Tetragonal NaErO2 from first principles

This crystal was built from NaTbO2 (I41/amd) by replacing Tb by Er.

Method
We optimised the atoms and lattice with plane-wave PBEsol in VASP, keeping the symmetry. For comparison we relaxed it with the machine-learned potential MACE-MPA-0 and r2SCAN (VASP).

Computing times, on virtual CPUs of a shared Intel Xeon server
Method | k-points | One run
PBEsol (VASP) | 9×9×9 | 8.6 min on 16 CPUs
r2SCAN (VASP) | 9×9×9 | 19 min on 16 CPUs
HSE06 (VASP) | 5×5×5 | 60 min on 16 CPUs
MACE-MPA-0 | n/a | under 1 s on 1 CPU
One run is the wall time to compute the 8-atom cell from scratch, at fixed geometry with those k-points, plus any analysis of its bands, orbitals and charges, which differs between methods.

PBEsol: Without U the 4f levels lie too near the Fermi level. r2SCAN: Without U the 4f levels lie too near the Fermi level. The density of states is a broadened average over interpolated bands, and can be 20% or more from the value at the Fermi level itself. The spins were started parallel, and another order may lie lower.

Structure
Tetragonal, I41/amd (No. 141, origin choice 1), with a = 4.559 Å, c = 10.115 Å
O 8e (0, 0, 0.2217)
Na 4b (0, 0, 1/2)
Er 4a (0, 0, 0)

Properties
Property | PBEsol | MACE-MPA-0 | r2SCAN
Band gap (eV) | 0.00 | n/a | 2.05
Formation energy (eV/atom) | −2.704 | −2.972 | −3.151
Spin moment per atom (μB) | 0.75 | n/a | 0.75
Volume per atom (Å³) | 13.14 | 13.62 | 13.22
Bulk modulus (GPa) | n/a | 98 | n/a
Density of states at E_F (states/eV per atom) | 1.65 | n/a | n/a

It has no band gap in PBEsol, and the states at the Fermi level are mainly Er f. All-electron LDA in the program FLEUR has no result, as it didn't converge within the allowed steps.

Stability
At 0 K, MACE-MPA-0 finds no imaginary vibration in a supercell of 64 atoms.